Relaxed structures: MnCo4Ga5

Films of MnCo4Ga5 with (110) faces were cut to different thicknesses. Each has the bulk's composition, and bare surfaces. The in-plane lattice was held at the bulk's, and all atoms relaxed.

MnCo4Ga5 (P4/mmm), spin-polarized, relaxed in r2SCAN (doubtful):
{"group": "P4/mmm", "cell": {"a": 2.83, "c": 15.037}, "sites": [["Co", "2g", 0, 0, 0.2121], ["Co", "2g", 0, 0, 0.4047], ["Ga", "1d", 0.5, 0.5, 0.5], ["Ga", "2h", 0.5, 0.5, 0.1164], ["Ga", "2h", 0.5, 0.5, 0.3077], ["Mn", "1a", 0, 0, 0]]}

The (110) surface of MnCo4Ga5 (P4/mmm), 4.0 Å film, spin-polarized, relaxed in PBEsol:
20
Lattice="14.9606 0 0 0 3.9565 0 0 0 14.9782" pbc="T T F"
Ga 7.48 0 6.127
Ga 4.787 0 6.159
Ga 10.174 0 6.159
Ga 1.866 0 6.463
Ga 13.095 0 6.463
Mn 0 1.978 6.57
Co 3.468 1.978 6.672
Co 6.16 1.978 6.684
Co 8.801 1.978 6.684
Co 11.493 1.978 6.672
Co 3.468 0 8.306
Co 6.16 0 8.294
Co 8.801 0 8.294
Co 11.493 0 8.306
Mn 0 0 8.408
Ga 1.866 1.978 8.516
Ga 13.095 1.978 8.516
Ga 4.787 1.978 8.819
Ga 10.174 1.978 8.819
Ga 7.48 1.978 8.852

The (110) surface of MnCo4Ga5 (P4/mmm), 4.0 Å film, spin-polarized, relaxed in r2SCAN (doubtful):
20
Lattice="14.5289 0 0 0 4.0732 0 0 0 14.9782" pbc="T T F"
Ga 7.264 0 6.037
Ga 4.527 0 6.175
Ga 10.002 0 6.175
Ga 1.789 0 6.355
Ga 12.74 0 6.355
Mn 0 2.037 6.405
Co 3.228 2.037 6.571
Co 11.301 2.037 6.571
Co 5.984 2.037 6.652
Co 8.545 2.037 6.652
Co 5.984 0 8.327
Co 8.545 0 8.327
Co 3.228 0 8.407
Co 11.301 0 8.407
Mn 0 0 8.573
Ga 1.789 2.037 8.624
Ga 12.74 2.037 8.624
Ga 4.527 2.037 8.803
Ga 10.002 2.037 8.803
Ga 7.264 2.037 8.941

The (110) surface of MnCo4Ga5 (P4/mmm), 5.9 Å film, spin-polarized, relaxed in PBEsol:
30
Lattice="14.9606 0 0 0 3.9565 0 0 0 16.9564" pbc="T T F"
Ga 4.643 0 6.303
Ga 7.48 0 6.299
Ga 10.318 0 6.303
Ga 1.776 0 6.411
Ga 13.184 0 6.411
Mn 0 1.978 6.645
Co 3.209 1.978 6.578
Co 6.062 1.978 6.566
Co 8.898 1.978 6.566
Co 11.751 1.978 6.578
Mn 0 0 8.478
Co 3.221 0 8.478
Co 6.064 0 8.478
Co 8.896 0 8.478
Co 11.739 0 8.478
Ga 1.757 1.978 8.478
Ga 4.642 1.978 8.478
Ga 7.48 1.978 8.478
Ga 10.318 1.978 8.478
Ga 13.204 1.978 8.478
Mn 0 1.978 10.311
Co 3.209 1.978 10.379
Co 6.062 1.978 10.39
Co 8.898 1.978 10.39
Co 11.751 1.978 10.379
Ga 1.776 0 10.545
Ga 13.184 0 10.545
Ga 4.643 0 10.653
Ga 7.48 0 10.657
Ga 10.318 0 10.653

The (110) surface of MnCo4Ga5 (P4/mmm), 7.9 Å film, spin-polarized, relaxed in PBEsol:
40
Lattice="14.9606 0 0 0 3.9565 0 0 0 18.9347" pbc="T T F"
Ga 4.62 0 6.278
Ga 7.48 0 6.266
Ga 10.341 0 6.278
Ga 1.75 0 6.383
Ga 13.211 0 6.383
Mn 0 1.978 6.634
Co 3.181 1.978 6.581
Co 6.054 1.978 6.565
Co 8.906 1.978 6.565
Co 11.779 1.978 6.581
Mn 0 0 8.498
Co 3.179 0 8.503
Co 6.053 0 8.477
Co 8.907 0 8.477
Co 11.781 0 8.503
Ga 1.718 1.978 8.478
Ga 4.622 1.978 8.473
Ga 7.48 1.978 8.473
Ga 10.338 1.978 8.473
Ga 13.242 1.978 8.478
Mn 0 1.978 10.436
Co 3.179 1.978 10.431
Co 11.781 1.978 10.431
Ga 1.718 0 10.456
Ga 4.622 0 10.462
Ga 7.48 0 10.461
Ga 10.338 0 10.462
Ga 13.242 0 10.456
Co 6.053 1.978 10.458
Co 8.907 1.978 10.458
Mn 0 0 12.301
Co 3.181 0 12.354
Co 6.054 0 12.37
Co 8.906 0 12.37
Co 11.779 0 12.354
Ga 1.75 1.978 12.552
Ga 13.211 1.978 12.552
Ga 4.62 1.978 12.657
Ga 7.48 1.978 12.669
Ga 10.341 1.978 12.657

The (110) surface of MnCo4Ga5 (P4/mmm), 7.9 Å film, spin-polarized, relaxed in r2SCAN (doubtful):
40
Lattice="14.5289 0 0 0 4.0732 0 0 0 18.9347" pbc="T T F"
Ga 1.705 0 6.241
Ga 12.824 0 6.241
Mn 0 2.037 6.177
Ga 4.487 0 6.313
Ga 7.264 0 6.342
Ga 10.042 0 6.313
Co 3.04 2.037 6.417
Co 11.489 2.037 6.417
Co 5.854 2.037 6.493
Co 8.675 2.037 6.493
Ga 1.639 2.037 8.396
Ga 4.436 2.037 8.447
Ga 10.093 2.037 8.447
Ga 12.89 2.037 8.396
Mn 0 0 8.45
Co 3 0 8.458
Co 5.853 0 8.494
Co 8.676 0 8.494
Co 11.529 0 8.458
Ga 7.264 2.037 8.451
Co 5.853 2.037 10.441
Co 8.676 2.037 10.441
Ga 1.639 0 10.539
Ga 4.436 0 10.488
Ga 7.264 0 10.483
Ga 10.093 0 10.488
Ga 12.89 0 10.539
Mn 0 2.037 10.484
Co 3 2.037 10.477
Co 11.529 2.037 10.477
Co 5.854 0 12.442
Co 8.675 0 12.442
Co 3.04 0 12.517
Co 11.489 0 12.517
Ga 4.487 2.037 12.621
Ga 7.264 2.037 12.593
Ga 10.042 2.037 12.621
Ga 1.705 2.037 12.693
Ga 12.824 2.037 12.693
Mn 0 0 12.757
